Relaxed structures from a DFT study of Mo on Si's site in Si (Fd-3m); neutral

They can include metastable forms, forms that only their symmetry keeps from distorting, and reference structures, such as a clean host or a free molecule. Many lattices were held, and may come from another functional.

A supercell with the defect (1 Mo and 63 Si atoms, net moment 2 μB), relaxed in r2SCAN:
64
Lattice="0 0 10.8796 0 -10.8796 0 10.8796 0 0" pbc="T T T"
Mo 0.679 -10.2 0.686
Si 6.12 -10.2 0.684
Si 3.415 -7.465 0.69
Si 8.824 -7.465 0.678
Si 0.68 -4.76 0.684
Si 6.12 -4.76 0.684
Si 3.415 -2.055 0.678
Si 8.824 -2.056 0.69
Si 4.763 -8.84 2.044
Si 2.04 -6.117 2.044
Si 7.472 -6.112 2.045
Si 4.767 -3.408 2.045
Si 10.199 -3.403 2.044
Si 7.477 -0.68 2.044
Si 10.147 -8.787 2.097
Si 2.092 -0.733 2.097
Si 3.415 -10.194 3.419
Si 8.824 -10.206 3.419
Si 0.686 -7.465 3.419
Si 6.12 -7.481 3.403
Si 3.399 -4.76 3.403
Si 8.84 -4.76 3.403
Si 0.674 -2.056 3.42
Si 6.119 -2.04 3.403
Si 2.04 -8.84 4.767
Si 7.472 -8.839 4.772
Si 4.759 -6.12 4.764
Si 10.199 -6.112 4.772
Si 2.04 -3.408 4.772
Si 7.48 -3.4 4.763
Si 4.767 -0.681 4.772
Si 10.199 -0.68 4.767
Si 0.68 -10.2 6.124
Si 6.119 -10.2 6.124
Si 3.399 -7.48 6.124
Si 8.84 -7.48 6.123
Si 0.68 -4.76 6.124
Si 6.12 -4.76 6.124
Si 3.399 -2.04 6.123
Si 8.84 -2.04 6.124
Si 4.767 -8.839 7.476
Si 10.199 -8.84 7.481
Si 2.04 -6.113 7.476
Si 7.48 -6.12 7.484
Si 4.759 -3.4 7.484
Si 10.199 -3.408 7.476
Si 2.04 -0.68 7.481
Si 7.472 -0.681 7.476
Si 3.415 -10.206 8.829
Si 8.824 -10.194 8.829
Si 0.674 -7.465 8.829
Si 6.119 -7.48 8.844
Si 3.399 -4.76 8.844
Si 8.84 -4.76 8.844
Si 0.686 -2.055 8.829
Si 6.12 -2.04 8.844
Si 2.091 -8.788 10.152
Si 7.477 -8.84 10.204
Si 4.767 -6.112 10.203
Si 10.199 -6.117 10.204
Si 2.04 -3.403 10.204
Si 7.472 -3.408 10.203
Si 4.763 -0.68 10.204
Si 10.147 -0.732 10.152

A supercell with the defect (1 Mo and 215 Si atoms, net moment 2 μB), relaxed in r2SCAN:
216
Lattice="0 0 16.3194 0 -16.3194 0 16.3194 0 0" pbc="T T T"
Mo 0.68 -15.64 0.68
Si 6.122 -15.64 0.68
Si 11.558 -15.64 0.68
Si 3.418 -12.902 0.686
Si 8.84 -12.919 0.68
Si 14.262 -12.902 0.674
Si 0.68 -10.198 0.68
Si 6.128 -10.192 0.681
Si 11.552 -10.192 0.678
Si 3.401 -7.48 0.68
Si 8.84 -7.48 0.68
Si 14.279 -7.48 0.68
Si 0.68 -4.762 0.68
Si 6.128 -4.768 0.678
Si 11.552 -4.768 0.681
Si 3.418 -2.058 0.674
Si 14.262 -2.058 0.686
Si 8.84 -2.041 0.68
Si 4.764 -14.279 2.04
Si 10.199 -14.279 2.04
Si 2.04 -11.555 2.04
Si 7.481 -11.558 2.041
Si 12.907 -11.547 2.04
Si 4.761 -8.838 2.041
Si 10.196 -8.836 2.041
Si 15.639 -8.839 2.04
Si 2.04 -6.12 2.04
Si 7.483 -6.123 2.041
Si 12.918 -6.121 2.041
Si 4.772 -3.412 2.04
Si 10.198 -3.401 2.041
Si 15.639 -3.404 2.04
Si 7.48 -0.68 2.04
Si 12.915 -0.68 2.04
Si 15.586 -14.226 2.094
Si 2.093 -0.733 2.094
Si 3.418 -15.634 3.417
Si 8.84 -15.64 3.4
Si 14.262 -15.646 3.417
Si 0.686 -12.902 3.417
Si 6.122 -12.919 3.4
Si 11.559 -12.92 3.4
Si 3.401 -10.198 3.4
Si 8.84 -10.199 3.4
Si 14.28 -10.199 3.4
Si 0.68 -7.48 3.4
Si 6.121 -7.48 3.4
Si 11.559 -7.48 3.4
Si 3.4 -4.761 3.4
Si 8.84 -4.761 3.4
Si 14.279 -4.762 3.4
Si 0.674 -2.058 3.417
Si 6.121 -2.04 3.4
Si 11.558 -2.041 3.4
Si 2.04 -14.279 4.764
Si 7.481 -14.279 4.761
Si 12.907 -14.279 4.773
Si 4.759 -11.56 4.76
Si 10.199 -11.559 4.761
Si 15.639 -11.547 4.773
Si 2.04 -8.838 4.761
Si 7.479 -8.84 4.761
Si 12.919 -8.839 4.761
Si 4.76 -6.119 4.761
Si 10.2 -6.119 4.761
Si 15.639 -6.121 4.761
Si 2.04 -3.412 4.773
Si 7.479 -3.4 4.761
Si 12.92 -3.399 4.76
Si 4.772 -0.68 4.773
Si 10.198 -0.68 4.761
Si 15.639 -0.68 4.764
Si 0.68 -15.64 6.121
Si 6.128 -15.638 6.128
Si 11.552 -15.641 6.128
Si 3.401 -12.919 6.121
Si 8.84 -12.919 6.12
Si 14.28 -12.92 6.12
Si 0.682 -10.192 6.128
Si 6.12 -10.2 6.119
Si 11.56 -10.2 6.12
Si 3.401 -7.48 6.12
Si 8.84 -7.48 6.12
Si 14.279 -7.48 6.12
Si 0.679 -4.768 6.128
Si 6.12 -4.76 6.12
Si 11.56 -4.76 6.119
Si 3.4 -2.04 6.12
Si 8.84 -2.041 6.12
Si 14.279 -2.041 6.121
Si 4.761 -14.279 7.481
Si 10.196 -14.278 7.483
Si 15.639 -14.279 7.481
Si 2.04 -11.558 7.481
Si 7.479 -11.559 7.48
Si 12.919 -11.559 7.48
Si 4.76 -8.84 7.48
Si 10.199 -8.839 7.48
Si 15.638 -8.836 7.483
Si 2.041 -6.123 7.483
Si 7.48 -6.12 7.48
Si 12.919 -6.119 7.48
Si 4.76 -3.4 7.48
Si 10.2 -3.4 7.48
Si 15.639 -3.401 7.481
Si 2.04 -0.68 7.481
Si 7.483 -0.681 7.483
Si 12.918 -0.68 7.481
Si 3.401 -15.64 8.839
Si 8.84 -15.64 8.839
Si 14.279 -15.64 8.839
Si 0.68 -12.919 8.839
Si 6.121 -12.919 8.84
Si 11.559 -12.919 8.839
Si 3.401 -10.199 8.84
Si 8.84 -10.2 8.839
Si 14.279 -10.199 8.839
Si 0.68 -7.48 8.839
Si 6.12 -7.48 8.839
Si 11.56 -7.48 8.839
Si 3.401 -4.761 8.839
Si 8.84 -4.76 8.839
Si 14.279 -4.761 8.84
Si 0.68 -2.041 8.839
Si 6.121 -2.041 8.839
Si 11.559 -2.041 8.84
Si 2.04 -14.279 10.199
Si 7.483 -14.278 10.196
Si 12.918 -14.279 10.198
Si 4.76 -11.559 10.2
Si 10.2 -11.559 10.2
Si 15.639 -11.558 10.198
Si 2.041 -8.836 10.196
Si 7.48 -8.839 10.2
Si 12.919 -8.84 10.2
Si 4.76 -6.119 10.2
Si 10.199 -6.12 10.2
Si 15.638 -6.123 10.196
Si 2.04 -3.401 10.198
Si 7.479 -3.4 10.2
Si 12.919 -3.4 10.2
Si 4.761 -0.68 10.198
Si 10.196 -0.681 10.196
Si 15.639 -0.68 10.199
Si 0.68 -15.64 11.558
Si 6.128 -15.641 11.551
Si 11.552 -15.638 11.551
Si 3.4 -12.92 11.558
Si 8.84 -12.919 11.559
Si 14.279 -12.919 11.558
Si 0.679 -10.192 11.551
Si 6.12 -10.2 11.559
Si 11.56 -10.2 11.56
Si 3.401 -7.48 11.559
Si 8.84 -7.48 11.559
Si 14.279 -7.48 11.559
Si 0.682 -4.768 11.551
Si 6.12 -4.76 11.56
Si 11.56 -4.76 11.559
Si 3.401 -2.041 11.558
Si 8.84 -2.041 11.559
Si 14.28 -2.04 11.558
Si 4.772 -14.279 12.907
Si 10.198 -14.279 12.918
Si 15.639 -14.279 12.915
Si 7.479 -11.559 12.919
Si 12.92 -11.56 12.92
Si 2.04 -11.547 12.907
Si 4.76 -8.839 12.919
Si 10.2 -8.84 12.919
Si 15.639 -8.838 12.918
Si 2.04 -6.121 12.918
Si 7.479 -6.119 12.919
Si 12.919 -6.119 12.919
Si 4.759 -3.399 12.92
Si 10.199 -3.4 12.919
Si 15.639 -3.412 12.907
Si 2.04 -0.68 12.915
Si 7.481 -0.68 12.918
Si 12.907 -0.68 12.907
Si 3.418 -15.646 14.262
Si 8.84 -15.64 14.278
Si 14.262 -15.634 14.262
Si 0.674 -12.902 14.262
Si 6.121 -12.92 14.279
Si 11.558 -12.919 14.279
Si 3.4 -10.199 14.279
Si 8.84 -10.199 14.278
Si 14.279 -10.198 14.279
Si 0.68 -7.48 14.278
Si 6.121 -7.48 14.278
Si 11.559 -7.48 14.278
Si 3.401 -4.762 14.279
Si 8.84 -4.761 14.278
Si 14.28 -4.761 14.279
Si 0.686 -2.058 14.262
Si 6.122 -2.041 14.279
Si 11.559 -2.04 14.279
Si 7.48 -14.279 15.639
Si 12.915 -14.279 15.639
Si 2.093 -14.226 15.586
Si 10.198 -11.558 15.639
Si 15.639 -11.555 15.639
Si 4.772 -11.547 15.64
Si 2.04 -8.839 15.639
Si 7.483 -8.836 15.638
Si 12.918 -8.838 15.639
Si 4.761 -6.121 15.639
Si 10.196 -6.123 15.638
Si 15.639 -6.12 15.639
Si 2.04 -3.404 15.639
Si 7.481 -3.401 15.639
Si 12.907 -3.412 15.64
Si 4.764 -0.68 15.639
Si 10.199 -0.68 15.639
Si 15.586 -0.733 15.586

A supercell with the defect (1 Mo and 63 Si atoms, net moment 2 μB), relaxed in HSE06 with r2SCAN's correction to the forces for the k-mesh:
64
Lattice="0 0 10.8634 0 -10.8634 0 10.8634 0 0" pbc="T T T"
Mo 0.68 -10.186 0.679
Si 6.111 -10.185 0.678
Si 3.411 -7.454 0.685
Si 8.812 -7.454 0.672
Si 0.68 -4.753 0.678
Si 6.112 -4.754 0.678
Si 3.412 -2.054 0.671
Si 8.812 -2.053 0.685
Si 4.755 -8.825 2.038
Si 2.035 -6.107 2.038
Si 7.46 -6.102 2.038
Si 4.76 -3.402 2.038
Si 10.183 -3.397 2.038
Si 7.465 -0.677 2.038
Si 10.13 -8.772 2.092
Si 2.09 -0.732 2.091
Si 3.411 -10.178 3.41
Si 8.812 -10.191 3.41
Si 0.686 -7.454 3.41
Si 6.112 -7.47 3.393
Si 3.395 -4.753 3.393
Si 8.828 -4.754 3.393
Si 0.673 -2.053 3.41
Si 6.111 -2.038 3.393
Si 2.035 -8.825 4.757
Si 7.46 -8.825 4.762
Si 4.751 -6.11 4.753
Si 10.183 -6.102 4.762
Si 2.037 -3.402 4.761
Si 7.468 -3.393 4.753
Si 4.76 -0.679 4.761
Si 10.183 -0.677 4.757
Si 0.68 -10.185 6.11
Si 6.112 -10.185 6.11
Si 3.396 -7.47 6.11
Si 8.828 -7.47 6.109
Si 0.68 -4.754 6.11
Si 6.112 -4.754 6.109
Si 3.395 -2.037 6.109
Si 8.828 -2.038 6.11
Si 4.76 -8.825 7.462
Si 10.183 -8.825 7.467
Si 2.037 -6.102 7.462
Si 7.468 -6.11 7.47
Si 4.751 -3.393 7.47
Si 10.183 -3.402 7.462
Si 2.036 -0.678 7.467
Si 7.46 -0.679 7.462
Si 3.412 -10.192 8.81
Si 8.812 -10.179 8.811
Si 0.673 -7.454 8.811
Si 6.111 -7.47 8.826
Si 3.395 -4.754 8.826
Si 8.828 -4.753 8.826
Si 0.686 -2.054 8.809
Si 6.112 -2.037 8.826
Si 2.089 -8.774 10.132
Si 10.131 -0.731 10.132
Si 7.465 -8.825 10.186
Si 4.759 -6.102 10.184
Si 10.183 -6.107 10.186
Si 2.036 -3.397 10.185
Si 7.46 -3.401 10.184
Si 4.755 -0.678 10.185

A supercell with the defect (1 Mo and 63 Si atoms, net moment 2 μB), relaxed in PBEsol with r2SCAN's correction to the forces for the k-mesh:
64
Lattice="0 0 10.8716 0 -10.8716 0 10.8716 0 0" pbc="T T T"
Mo 0.683 -10.197 0.677
Si 6.117 -10.194 0.678
Si 3.413 -7.462 0.687
Si 8.822 -7.463 0.669
Si 0.681 -4.758 0.678
Si 6.116 -4.757 0.679
Si 3.411 -2.052 0.672
Si 8.821 -2.054 0.687
Si 4.76 -8.833 2.038
Si 2.038 -6.111 2.039
Si 7.468 -6.109 2.04
Si 4.762 -3.403 2.042
Si 10.192 -3.401 2.038
Si 7.47 -0.679 2.039
Si 10.154 -8.795 2.076
Si 2.078 -0.719 2.085
Si 3.413 -10.184 3.41
Si 8.822 -10.203 3.409
Si 0.69 -7.463 3.409
Si 6.116 -7.476 3.396
Si 3.397 -4.756 3.397
Si 8.835 -4.757 3.396
Si 0.671 -2.054 3.41
Si 6.115 -2.038 3.397
Si 2.038 -8.832 4.76
Si 7.468 -8.831 4.763
Si 4.755 -6.114 4.757
Si 10.19 -6.109 4.762
Si 2.038 -3.403 4.765
Si 7.474 -3.396 4.757
Si 4.762 -0.679 4.765
Si 10.191 -0.679 4.76
Si 0.681 -10.194 6.114
Si 6.116 -10.192 6.115
Si 3.397 -7.475 6.115
Si 8.835 -7.476 6.114
Si 0.68 -4.757 6.115
Si 6.116 -4.757 6.114
Si 3.397 -2.038 6.115
Si 8.834 -2.038 6.115
Si 4.761 -8.829 7.469
Si 10.192 -8.833 7.471
Si 2.038 -6.107 7.469
Si 7.473 -6.114 7.475
Si 4.755 -3.396 7.475
Si 10.188 -3.403 7.469
Si 2.037 -0.678 7.473
Si 7.466 -0.679 7.469
Si 3.41 -10.199 8.82
Si 8.821 -10.184 8.818
Si 0.672 -7.462 8.818
Si 6.115 -7.475 8.834
Si 3.398 -4.757 8.833
Si 8.834 -4.757 8.834
Si 0.687 -2.052 8.82
Si 6.116 -2.039 8.833
Si 2.077 -8.788 10.154
Si 7.47 -8.832 10.192
Si 4.762 -6.107 10.192
Si 10.191 -6.111 10.192
Si 2.037 -3.399 10.193
Si 7.466 -3.403 10.192
Si 4.758 -0.678 10.193
Si 10.147 -0.719 10.153
